Relaxed structures: InGaAsSb

In InGaAsSb, every Sb atom was replaced by P or Bi. Each began in the structure of InGaAsSb, and the atoms and the lattice relaxed within its symmetry.

InGaAsSb (I212121), relaxed in r2SCAN (our DFT code):
{"group": "I2_12_12_1", "cell": {"a": 6.125, "b": 6.13, "c": 12.183}, "sites": [["As", "4b", 0.25, 0.0241, 0.5], ["Ga", "4c", 0, 0.25, 0.6155], ["In", "4c", 0, 0.25, 0.1175], ["Sb", "4a", 0.2252, 0.5, 0.75]]}

InGaAsSb (I212121), relaxed in WC (GPAW):
{"group": "I2_12_12_1", "cell": {"a": 6.1, "b": 6.104, "c": 12.153}, "sites": [["As", "4b", 0.25, 0.022, 0.5], ["Ga", "4c", 0, 0.25, 0.6161], ["In", "4c", 0, 0.25, 0.1174], ["Sb", "4a", 0.2268, 0.5, 0.75]]}

InGaAsSb (I212121), relaxed in MS1 (VASP):
{"group": "I2_12_12_1", "cell": {"a": 6.13, "b": 6.133, "c": 12.247}, "sites": [["As", "4b", 0.25, 0.0222, 0.5], ["Ga", "4c", 0, 0.25, 0.6148], ["In", "4c", 0, 0.25, 0.1187], ["Sb", "4a", 0.2246, 0.5, 0.75]]}

InGaAsP (I212121), relaxed in r2SCAN (our DFT code):
{"group": "I2_12_12_1", "cell": {"a": 5.79, "b": 5.794, "c": 11.494}, "sites": [["As", "4a", 0.2231, 0, 0.25], ["Ga", "4c", 0, 0.25, 0.12], ["In", "4c", 0, 0.25, 0.6217], ["P", "4b", 0.25, 0.4739, 0]]}

InGaAsP (I212121), relaxed in PBEsol (our DFT code):
{"group": "I2_12_12_1", "cell": {"a": 5.77, "b": 5.773, "c": 11.466}, "sites": [["As", "4a", 0.2233, 0, 0.25], ["Ga", "4c", 0, 0.25, 0.1198], ["In", "4c", 0, 0.25, 0.6216], ["P", "4b", 0.25, 0.4746, 0]]}

InGaAsP (I212121), relaxed in WC (GPAW):
{"group": "I2_12_12_1", "cell": {"a": 5.784, "b": 5.785, "c": 11.506}, "sites": [["As", "4a", 0.2259, 0, 0.25], ["Ga", "4c", 0, 0.25, 0.1203], ["In", "4c", 0, 0.25, 0.6214], ["P", "4b", 0.25, 0.4771, 0]]}

InGaAsP (I212121), relaxed in MS1 (VASP):
{"group": "I2_12_12_1", "cell": {"a": 5.799, "b": 5.807, "c": 11.56}, "sites": [["As", "4b", 0.25, 0.0257, 0.5], ["Ga", "4c", 0, 0.25, 0.629], ["In", "4c", 0, 0.25, 0.1282], ["P", "4a", 0.224, 0.5, 0.75]]}

InGaAsBi (I212121), relaxed in PBEsol (our DFT code):
{"group": "I2_12_12_1", "cell": {"a": 6.188, "b": 6.189, "c": 12.413}, "sites": [["As", "4b", 0.25, 0.0219, 0.5], ["Bi", "4a", 0.2227, 0.5, 0.75], ["Ga", "4c", 0, 0.25, 0.6103], ["In", "4c", 0, 0.25, 0.1155]]}

InGaAsBi (I212121), relaxed in WC (GPAW):
{"group": "I2_12_12_1", "cell": {"a": 6.186, "b": 6.19, "c": 12.412}, "sites": [["As", "4b", 0.25, 0.0209, 0.5], ["Bi", "4a", 0.2249, 0.5, 0.75], ["Ga", "4c", 0, 0.25, 0.6116], ["In", "4c", 0, 0.25, 0.1149]]}

InGaAsBi (I212121), relaxed in MS1 (VASP):
{"group": "I2_12_12_1", "cell": {"a": 6.208, "b": 6.213, "c": 12.493}, "sites": [["As", "4a", 0.2285, 0, 0.25], ["Bi", "4b", 0.25, 0.4729, 0], ["Ga", "4c", 0, 0.25, 0.1395], ["In", "4c", 0, 0.25, 0.6338]]}

InGaAsBi (I212121), held on the lattice of InGaAsSb, relaxed in r2SCAN (our DFT code):
{"group": "I2_12_12_1", "cell": {"a": 6.125, "b": 6.13, "c": 12.183}, "sites": [["As", "4b", 0.25, 0.0233, 0.5], ["Bi", "4a", 0.2229, 0.5, 0.75], ["Ga", "4c", 0, 0.25, 0.6104], ["In", "4c", 0, 0.25, 0.1149]]}

InGaAsBi (I212121), held on the lattice of InGaAsSb, relaxed in PBEsol (our DFT code):
{"group": "I2_12_12_1", "cell": {"a": 6.102, "b": 6.103, "c": 12.149}, "sites": [["As", "4b", 0.25, 0.0221, 0.5], ["Bi", "4a", 0.222, 0.5, 0.75], ["Ga", "4c", 0, 0.25, 0.6099], ["In", "4c", 0, 0.25, 0.1153]]}

InGaAsBi (I212121), held on the lattice of InGaAsSb, relaxed in WC (GPAW):
{"group": "I2_12_12_1", "cell": {"a": 6.1, "b": 6.103, "c": 12.152}, "sites": [["As", "4b", 0.25, 0.0211, 0.5], ["Bi", "4a", 0.2244, 0.5, 0.75], ["Ga", "4c", 0, 0.25, 0.6113], ["In", "4c", 0, 0.25, 0.1146]]}

InGaAsBi (I212121), held on the lattice of InGaAsSb, relaxed in MS1 (VASP):
{"group": "I2_12_12_1", "cell": {"a": 6.124, "b": 6.132, "c": 12.26}, "sites": [["As", "4b", 0.25, 0.0224, 0.5], ["Bi", "4a", 0.2235, 0.5, 0.75], ["Ga", "4c", 0, 0.25, 0.6115], ["In", "4c", 0, 0.25, 0.1155]]}
